Relaxed structures: Be2Sn2PAs3

In Be2Sn2PAs3, one P atom in 6 was replaced by Si, S or Te. All runs used one cell of 48 atoms, in which the atoms and the lattice relaxed.

Be2Sn2PAs3 (C2), relaxed in r2SCAN:
{"group": "C2", "cell": {"a": 12.473, "b": 5.563, "c": 5.56, "beta": 116.28}, "sites": [["As", "2a", 0, 0.7945, 0], ["As", "4c", 0.2498, 0.743, 0.695], ["Be", "4c", 0.1214, 0.9992, 0.3804], ["P", "2b", 0, 0.1947, 0.5], ["Sn", "4c", 0.1241, 0.4868, 0.8701]]}

Be2Sn2PAs3 (C2), relaxed in r2SCAN+D3(BJ):
{"group": "C2", "cell": {"a": 12.403, "b": 5.532, "c": 5.53, "beta": 116.29}, "sites": [["As", "2a", 0, 0.7955, 0], ["As", "4c", 0.2498, 0.743, 0.6941], ["Be", "4c", 0.1214, 0.9992, 0.3803], ["P", "2b", 0, 0.1939, 0.5], ["Sn", "4c", 0.1241, 0.4868, 0.8701]]}

Si substituting for P in Be2Sn2PAs3 (C2), 1 in 6, relaxed in r2SCAN:
48
Lattice="3.7751 -8.348 4.9915 -3.7751 -8.348 -4.9915 4.9239 0 -10.0015" pbc="T T T"
Be 1.742 -8.347 -13.098
As 2.547 -9.776 -11.517
As 2.554 -4.207 -11.524
As 4.911 -12.274 -9.993
Sn 3.067 -8.411 -9.355
Sn 3.072 -2.841 -9.361
Sn 3.053 -13.996 -9.333
As 1.058 -6.99 -8.478
Be 5.507 -11.116 -8.104
Be -0.742 -8.345 -8.104
Be 5.481 -5.577 -8.102
P 3.693 -15.634 -7.501
P 3.693 -10.036 -7.501
P 3.693 -4.46 -7.501
Be 1.879 -11.116 -6.898
Be 1.905 -5.577 -6.9
As 0.096 -9.744 -6.533
As 6.327 -6.99 -6.524
As 0.112 -4.231 -6.504
Sn 4.333 -13.996 -5.669
Sn 4.318 -8.411 -5.647
Sn 4.314 -2.841 -5.641
As 2.475 -12.274 -5.009
As 2.454 -6.696 -5.008
As 2.44 -1.135 -5.001
Sn 0.598 -13.979 -4.352
Sn 0.618 -8.447 -4.315
Sn 0.573 -2.842 -4.34
As 4.839 -9.776 -3.486
As -1.395 -6.985 -3.486
As 4.832 -4.207 -3.478
Be 3.118 -11.197 -3.125
Be 3.035 -5.571 -3.101
P 1.231 -15.599 -2.5
Si 1.231 -10.149 -2.5
P 1.231 -4.471 -2.5
Be -0.656 -11.197 -1.876
Be 5.644 -8.347 -1.904
Be -0.573 -5.571 -1.9
As 3.857 -6.985 -1.515
Sn 1.844 -8.447 -0.686
Sn 1.889 -2.842 -0.661
Sn 1.864 -13.979 -0.649
As 0.008 -6.696 0.007
As 0.022 -1.135 0
As 2.366 -9.744 1.532
As 2.35 -4.231 1.504
Be 3.204 -8.345 3.103

Si substituting for P in Be2Sn2PAs3 (C2), 1 in 6, relaxed in PBEsol:
48
Lattice="3.7612 -8.2967 4.9643 -3.7612 -8.2967 -4.9643 4.8958 0 -9.9395" pbc="T T T"
Be 1.724 -8.294 -13.019
As 2.536 -9.716 -11.468
As 2.545 -4.182 -11.476
As 4.884 -12.177 -9.932
Sn 3.034 -13.911 -9.275
Sn 3.048 -8.36 -9.299
Sn 3.054 -2.823 -9.306
As 1.039 -6.947 -8.408
Be 5.475 -11.046 -8.052
Be -0.747 -8.29 -8.057
Be 5.446 -5.543 -8.05
P 3.672 -15.558 -7.455
P 3.672 -9.991 -7.455
P 3.672 -4.448 -7.455
Be 1.869 -11.046 -6.857
Be 1.898 -5.543 -6.86
As 0.103 -9.68 -6.513
As 6.305 -6.947 -6.502
As 0.121 -4.209 -6.483
Sn 4.309 -13.911 -5.634
Sn 4.296 -8.36 -5.61
Sn 4.29 -2.823 -5.604
As 2.46 -12.177 -4.978
As 2.438 -6.637 -4.974
As 2.422 -1.106 -4.969
Sn 0.592 -13.894 -4.327
Sn 0.614 -8.401 -4.283
Sn 0.564 -2.824 -4.313
As 4.808 -9.716 -3.442
As -1.397 -6.943 -3.446
As 4.799 -4.182 -3.434
Be 3.11 -11.131 -3.105
Be 3.016 -5.534 -3.08
P 1.224 -15.518 -2.485
Si 1.224 -10.12 -2.485
P 1.224 -4.459 -2.485
Be -0.662 -11.131 -1.865
Be 5.62 -8.294 -1.891
Be -0.568 -5.534 -1.89
As 3.845 -6.943 -1.524
Sn 1.833 -8.401 -0.687
Sn 1.884 -2.824 -0.657
Sn 1.856 -13.894 -0.643
As 0.009 -6.637 0.005
As 0.026 -1.106 0
As 2.345 -9.68 1.543
As 2.327 -4.209 1.514
Be 3.195 -8.29 3.087

Si substituting for P in Be2Sn2PAs3 (C2), 1 in 6, relaxed in r2SCAN+D3(BJ):
48
Lattice="3.7526 -8.3024 4.9638 -3.7526 -8.3024 -4.9638 4.8971 0 -9.948" pbc="T T T"
Be 1.735 -8.302 -13.028
As 2.536 -9.723 -11.459
As 2.543 -4.184 -11.466
As 4.884 -12.202 -9.939
Sn 3.037 -13.92 -9.283
Sn 3.051 -8.365 -9.305
Sn 3.056 -2.825 -9.311
As 1.052 -6.951 -8.428
Be 5.477 -11.056 -8.061
Be -0.736 -8.299 -8.06
Be 5.451 -5.546 -8.059
P 3.673 -15.554 -7.461
P 3.673 -9.985 -7.461
P 3.673 -4.44 -7.461
Be 1.868 -11.056 -6.861
Be 1.895 -5.546 -6.863
As 0.099 -9.69 -6.501
As 6.294 -6.951 -6.494
As 0.115 -4.207 -6.472
Sn 4.309 -13.92 -5.639
Sn 4.294 -8.365 -5.617
Sn 4.289 -2.825 -5.611
As 2.462 -12.202 -4.983
As 2.44 -6.655 -4.981
As 2.426 -1.123 -4.974
Sn 0.595 -13.903 -4.328
Sn 0.615 -8.402 -4.29
Sn 0.57 -2.826 -4.316
As 4.81 -9.723 -3.463
As -1.388 -6.947 -3.462
As 4.803 -4.184 -3.456
Be 3.102 -11.137 -3.109
Be 3.018 -5.54 -3.085
P 1.224 -15.518 -2.487
Si 1.224 -10.1 -2.487
P 1.224 -4.451 -2.487
Be -0.653 -11.137 -1.865
Be 5.611 -8.302 -1.894
Be -0.57 -5.54 -1.889
As 3.836 -6.947 -1.512
Sn 1.833 -8.402 -0.684
Sn 1.878 -2.826 -0.658
Sn 1.853 -13.903 -0.646
As 0.008 -6.655 0.007
As 0.023 -1.123 0
As 2.35 -9.69 1.527
As 2.334 -4.207 1.498
Be 3.184 -8.299 3.086

S substituting for P in Be2Sn2PAs3 (C2), 1 in 6, relaxed in r2SCAN:
48
Lattice="3.7556 -8.3596 4.989 -3.7556 -8.3596 -4.989 4.9153 0 -10.0091" pbc="T T T"
Be 1.73 -8.373 -13.095
As 2.585 -9.788 -11.539
As 2.552 -4.223 -11.538
As 4.889 -6.688 -9.996
As 4.902 -1.138 -10.005
Sn 3.058 -14.014 -9.355
Sn 3.045 -8.436 -9.35
Sn 3.037 -2.867 -9.353
As 1.052 -7.005 -8.465
Be 5.48 -11.16 -8.107
Be -0.729 -8.363 -8.098
Be 5.491 -5.567 -8.092
P 3.686 -15.647 -7.507
P 3.686 -10.065 -7.507
P 3.686 -4.494 -7.507
Be 1.893 -11.16 -6.907
Be 1.882 -5.567 -6.921
As 0.09 -9.826 -6.56
As 6.32 -7.005 -6.548
As 0.096 -4.211 -6.531
Sn 4.315 -14.014 -5.658
Sn 4.327 -8.436 -5.663
Sn 4.336 -2.867 -5.66
As 2.445 -12.288 -5.003
As 2.483 -6.688 -5.017
As 2.471 -1.138 -5.009
Sn 0.571 -8.379 -4.442
Sn 0.615 -2.865 -4.353
Sn 0.59 -14.017 -4.35
As 4.788 -9.788 -3.474
As 4.821 -4.223 -3.475
As -1.414 -7 -3.441
Be 3.016 -11.169 -3.11
Be 3.031 -5.568 -3.107
P 1.229 -15.644 -2.502
S 1.229 -10.063 -2.502
P 1.229 -4.496 -2.502
Be -0.558 -11.169 -1.895
Be 5.643 -8.373 -1.918
Be -0.573 -5.568 -1.898
As 3.872 -7 -1.564
Sn 1.867 -14.017 -0.655
Sn 1.842 -2.865 -0.652
Sn 1.886 -8.379 -0.563
As 0.013 -12.288 -0.001
As 2.361 -4.211 1.526
As 2.367 -9.826 1.555
Be 3.186 -8.363 3.093

S substituting for P in Be2Sn2PAs3 (C2), 1 in 6, relaxed in PBEsol:
48
Lattice="3.7383 -8.3088 4.96 -3.7383 -8.3088 -4.96 4.8857 0 -9.9456" pbc="T T T"
Be 1.71 -8.325 -13.013
As 2.58 -9.73 -11.491
As 2.543 -4.2 -11.488
As 4.859 -6.625 -9.932
As 4.868 -1.112 -9.943
Sn 3.039 -13.931 -9.299
Sn 3.024 -8.387 -9.293
Sn 3.012 -2.853 -9.295
As 1.033 -6.964 -8.39
Be 5.443 -11.093 -8.055
Be -0.731 -8.313 -8.044
Be 5.459 -5.531 -8.039
P 3.664 -15.568 -7.459
P 3.664 -10.021 -7.459
P 3.664 -4.485 -7.459
Be 1.885 -11.093 -6.863
Be 1.87 -5.531 -6.879
As 0.095 -9.772 -6.54
As 6.295 -6.964 -6.529
As 0.1 -4.184 -6.516
Sn 4.29 -13.931 -5.619
Sn 4.304 -8.387 -5.626
Sn 4.316 -2.853 -5.624
As 2.429 -12.193 -4.972
As 2.47 -6.625 -4.987
As 2.461 -1.112 -4.976
Sn 0.562 -8.324 -4.42
Sn 0.583 -13.935 -4.324
Sn 0.613 -2.851 -4.328
As 4.748 -9.73 -3.428
As -1.42 -6.962 -3.395
As 4.785 -4.2 -3.43
Be 2.979 -11.09 -3.084
Be 3.01 -5.535 -3.086
P 1.221 -15.568 -2.486
S 1.221 -10 -2.486
P 1.221 -4.487 -2.486
Be -0.536 -11.09 -1.889
Be 5.619 -8.325 -1.905
Be -0.567 -5.535 -1.887
As 3.863 -6.962 -1.578
Sn 1.86 -13.935 -0.649
Sn 1.881 -8.324 -0.553
Sn 1.83 -2.851 -0.645
As 0.014 -12.193 -0.001
As 2.342 -4.184 1.543
As 2.347 -9.772 1.567
Be 3.173 -8.313 3.071

S substituting for P in Be2Sn2PAs3 (C2), 1 in 6, relaxed in r2SCAN+D3(BJ):
48
Lattice="3.7292 -8.3147 4.9593 -3.7292 -8.3147 -4.9593 4.8886 0 -9.9555" pbc="T T T"
Be 1.724 -8.33 -13.023
As 2.577 -9.735 -11.481
As 2.543 -4.2 -11.479
As 4.873 -1.127 -9.952
As 4.863 -6.647 -9.944
Sn 3.043 -13.939 -9.306
Sn 3.03 -8.392 -9.299
Sn 3.021 -2.852 -9.302
As 1.048 -6.967 -8.412
Be 5.448 -11.102 -8.065
Be -0.719 -8.32 -8.051
Be 5.461 -5.537 -8.051
P 3.666 -15.565 -7.467
P 3.666 -10.017 -7.467
P 3.666 -4.474 -7.467
Be 1.884 -11.102 -6.868
Be 1.872 -5.537 -6.882
As 0.096 -9.774 -6.524
As 6.285 -6.967 -6.521
As 0.099 -4.188 -6.501
Sn 4.29 -13.939 -5.627
Sn 4.303 -8.392 -5.634
Sn 4.312 -2.852 -5.631
As 2.431 -12.217 -4.977
As 2.47 -6.647 -4.989
As 2.459 -1.127 -4.982
Sn 0.569 -8.331 -4.417
Sn 0.588 -13.943 -4.326
Sn 0.614 -2.85 -4.33
As 4.756 -9.735 -3.452
As 4.79 -4.2 -3.454
As -1.406 -6.965 -3.415
Be 2.995 -11.106 -3.094
Be 3.013 -5.539 -3.091
P 1.222 -15.567 -2.489
S 1.222 -10.004 -2.489
P 1.222 -4.477 -2.489
Be -0.551 -11.106 -1.884
Be 5.609 -8.33 -1.91
Be -0.569 -5.539 -1.887
As 3.85 -6.965 -1.563
Sn 1.856 -13.943 -0.652
Sn 1.876 -8.331 -0.56
Sn 1.83 -2.85 -0.648
As 0.013 -12.217 -0.001
As 2.349 -9.774 1.547
As 2.345 -4.188 1.523
Be 3.163 -8.32 3.073

Te substituting for P in Be2Sn2PAs3 (C2), 1 in 6, relaxed in r2SCAN:
48
Lattice="3.7723 -8.4024 4.9994 -3.7723 -8.4024 -4.9994 4.9609 0 -10.0484" pbc="T T T"
Be 1.759 -8.41 -13.151
As 2.537 -9.845 -11.566
As 2.598 -4.234 -11.587
As 4.914 -12.371 -10.019
As 4.892 -6.708 -10.026
Sn 3.055 -14.11 -9.37
Sn 3.071 -8.494 -9.388
Sn 3.127 -2.876 -9.404
As 1.076 -7.053 -8.497
Be 5.516 -11.207 -8.138
Be -0.73 -8.408 -8.141
Be 5.501 -5.62 -8.127
P 3.721 -15.744 -7.536
P 3.721 -10.117 -7.536
P 3.721 -4.504 -7.536
Be 1.925 -11.207 -6.934
Be 1.941 -5.62 -6.946
As 0.109 -9.865 -6.614
As 6.365 -7.053 -6.575
As 0.144 -4.293 -6.525
Sn 4.386 -14.11 -5.703
Sn 4.37 -8.494 -5.684
Sn 4.314 -2.876 -5.668
As 2.527 -12.371 -5.053
As 2.549 -6.708 -5.046
As 2.452 -1.143 -5.026
Sn 0.541 -8.298 -4.571
Sn 0.641 -14.06 -4.35
Sn 0.597 -2.869 -4.365
As 4.904 -9.845 -3.507
As -1.44 -6.994 -3.473
As 4.843 -4.234 -3.486
Be 3.277 -11.349 -3.197
Be 3.05 -5.577 -3.111
P 1.24 -15.721 -2.512
Te 1.24 -10.126 -2.512
P 1.24 -4.5 -2.512
Be 5.682 -8.41 -1.921
Be -0.569 -5.577 -1.914
Be -0.796 -11.349 -1.827
As 3.92 -6.994 -1.551
Sn 1.839 -14.06 -0.674
Sn 1.884 -2.869 -0.659
Sn 1.939 -8.298 -0.453
As 0.028 -1.143 0.002
As 2.336 -4.293 1.501
As 2.371 -9.865 1.59
Be 3.21 -8.408 3.116

Te substituting for P in Be2Sn2PAs3 (C2), 1 in 6, relaxed in PBEsol:
48
Lattice="3.756 -8.3528 4.9719 -3.756 -8.3528 -4.9719 4.9276 0 -9.9842" pbc="T T T"
Be 1.738 -8.358 -13.069
As 2.524 -9.786 -11.517
As 2.587 -4.211 -11.535
As 4.881 -12.279 -9.952
As 4.856 -6.647 -9.963
Sn 3.031 -14.029 -9.313
Sn 3.046 -8.447 -9.33
Sn 3.103 -2.859 -9.345
As 1.053 -7.012 -8.422
Be 5.477 -11.143 -8.085
Be -0.735 -8.357 -8.09
Be 5.464 -5.587 -8.073
P 3.696 -15.668 -7.488
P 3.696 -10.075 -7.488
P 3.696 -4.492 -7.488
Be 1.914 -11.143 -6.891
Be 1.928 -5.587 -6.903
As 0.113 -9.813 -6.599
As 6.338 -7.012 -6.554
As 0.148 -4.271 -6.503
Sn 4.36 -14.029 -5.663
Sn 4.345 -8.447 -5.646
Sn 4.288 -2.859 -5.631
As 2.51 -12.279 -5.024
As 2.536 -6.647 -5.014
As 2.435 -1.115 -4.994
Sn 0.53 -8.246 -4.551
Sn 0.635 -13.98 -4.325
Sn 0.59 -2.855 -4.339
As 4.867 -9.786 -3.46
As -1.446 -6.953 -3.429
As 4.805 -4.211 -3.441
Be 3.245 -11.276 -3.172
Be 3.026 -5.546 -3.089
P 1.232 -15.647 -2.496
Te 1.232 -10.075 -2.496
P 1.232 -4.49 -2.496
Be 5.653 -8.358 -1.907
Be -0.562 -5.546 -1.903
Be -0.781 -11.276 -1.82
As 3.909 -6.953 -1.563
Sn 1.829 -13.98 -0.667
Sn 1.874 -2.855 -0.653
Sn 1.934 -8.246 -0.441
As 0.029 -1.115 0.002
As 2.316 -4.271 1.511
As 2.35 -9.813 1.607
Be 3.199 -8.357 3.098

Te substituting for P in Be2Sn2PAs3 (C2), 1 in 6, relaxed in r2SCAN+D3(BJ):
48
Lattice="3.7461 -8.358 4.971 -3.7461 -8.358 -4.971 4.9323 0 -9.9957" pbc="T T T"
Be 1.752 -8.366 -13.08
As 2.525 -9.792 -11.509
As 2.588 -4.212 -11.528
As 4.885 -12.3 -9.964
As 4.864 -6.667 -9.976
Sn 3.111 -2.86 -9.354
Sn 3.038 -14.036 -9.321
Sn 3.055 -8.45 -9.338
As 1.07 -7.015 -8.446
Be 5.483 -11.149 -8.096
Be -0.722 -8.363 -8.097
Be 5.469 -5.591 -8.086
P 3.699 -15.664 -7.497
P 3.699 -10.07 -7.497
P 3.699 -4.483 -7.497
Be 1.915 -11.149 -6.898
Be 1.929 -5.591 -6.908
As 0.114 -9.813 -6.582
As 6.328 -7.015 -6.547
As 0.146 -4.27 -6.494
Sn 4.361 -14.036 -5.672
Sn 4.343 -8.45 -5.655
Sn 4.288 -2.86 -5.639
As 2.514 -12.3 -5.029
As 2.534 -6.667 -5.018
As 2.438 -1.131 -5
Sn 0.538 -8.253 -4.548
Sn 0.641 -13.987 -4.327
Sn 0.594 -2.855 -4.342
As 4.873 -9.792 -3.484
As 4.811 -4.212 -3.465
As -1.431 -6.958 -3.449
Be 3.255 -11.287 -3.181
Be 3.03 -5.55 -3.094
P 1.233 -15.644 -2.499
Te 1.233 -10.072 -2.499
P 1.233 -4.481 -2.499
Be 5.646 -8.366 -1.913
Be -0.564 -5.55 -1.904
Be -0.789 -11.287 -1.817
As 3.897 -6.958 -1.549
Sn 1.825 -13.987 -0.671
Sn 1.872 -2.855 -0.656
Sn 1.929 -8.253 -0.449
As 0.028 -1.131 0.002
As 2.32 -4.27 1.496
As 2.352 -9.813 1.584
Be 3.188 -8.363 3.099
